Relaxed structures: Zr6CrSb2

In Zr6CrSb2, every Cr atom was replaced by V or W. Each began in the structure of Zr6CrSb2, and the atoms and the lattice relaxed within its symmetry.

Zr6CrSb2 (P-62m), relaxed in optB86b-vdW (VASP):
{"group": "P-62m", "cell": {"a": 7.775, "c": 3.644}, "sites": [["Cr", "1a", 0, 0, 0], ["Sb", "2d", "1/3", "2/3", 0.5], ["Zr", "3f", 0, 0.6004, 0], ["Zr", "3g", 0, 0.2411, 0.5]]}

Zr6CrSb2 (P-62m), relaxed in r2SCAN+rVV10 (our DFT code):
{"group": "P-62m", "cell": {"a": 7.766, "c": 3.675}, "sites": [["Cr", "1a", 0, 0, 0], ["Sb", "2d", "1/3", "2/3", 0.5], ["Zr", "3f", 0, 0.5989, 0], ["Zr", "3g", 0, 0.24, 0.5]]}

Zr6CrSb2 (P-62m), relaxed in OFR2 (VASP):
{"group": "P-62m", "cell": {"a": 7.747, "c": 3.651}, "sites": [["Cr", "1a", 0, 0, 0], ["Sb", "2d", "1/3", "2/3", 0.5], ["Zr", "3f", 0, 0.5997, 0], ["Zr", "3g", 0, 0.2405, 0.5]]}

Zr6VSb2 (P-62m), relaxed in r2SCAN+rVV10 (our DFT code):
{"group": "P-62m", "cell": {"a": 7.746, "c": 3.748}, "sites": [["Sb", "2d", "1/3", "2/3", 0.5], ["V", "1a", 0, 0, 0], ["Zr", "3f", 0, 0.5985, 0], ["Zr", "3g", 0, 0.2423, 0.5]]}

Zr6WSb2 (P-62m), relaxed in PBEsol (our DFT code):
{"group": "P-62m", "cell": {"a": 7.787, "c": 3.671}, "sites": [["Sb", "2d", "1/3", "2/3", 0.5], ["W", "1a", 0, 0, 0], ["Zr", "3f", 0, 0.5967, 0], ["Zr", "3g", 0, 0.2507, 0.5]]}

Zr6WSb2 (P-62m), relaxed in optB86b-vdW (VASP):
{"group": "P-62m", "cell": {"a": 7.836, "c": 3.697}, "sites": [["Sb", "2d", "1/3", "2/3", 0.5], ["W", "1a", 0, 0, 0], ["Zr", "3f", 0, 0.5978, 0], ["Zr", "3g", 0, 0.2506, 0.5]]}

Zr6WSb2 (P-62m), relaxed in r2SCAN+rVV10 (our DFT code):
{"group": "P-62m", "cell": {"a": 7.825, "c": 3.722}, "sites": [["Sb", "2d", "1/3", "2/3", 0.5], ["W", "1a", 0, 0, 0], ["Zr", "3f", 0, 0.5965, 0], ["Zr", "3g", 0, 0.249, 0.5]]}

Zr6WSb2 (P-62m), relaxed in OFR2 (VASP):
{"group": "P-62m", "cell": {"a": 7.807, "c": 3.702}, "sites": [["Sb", "2d", "1/3", "2/3", 0.5], ["W", "1a", 0, 0, 0], ["Zr", "3f", 0, 0.5969, 0], ["Zr", "3g", 0, 0.25, 0.5]]}

Zr6WSb2 (P-62m), relaxed in HSE06 (our DFT code):
{"group": "P-62m", "cell": {"a": 7.82, "c": 3.727}, "sites": [["Sb", "2d", "1/3", "2/3", 0.5], ["W", "1a", 0, 0, 0], ["Zr", "3f", 0, 0.5972, 0], ["Zr", "3g", 0, 0.2478, 0.5]]}
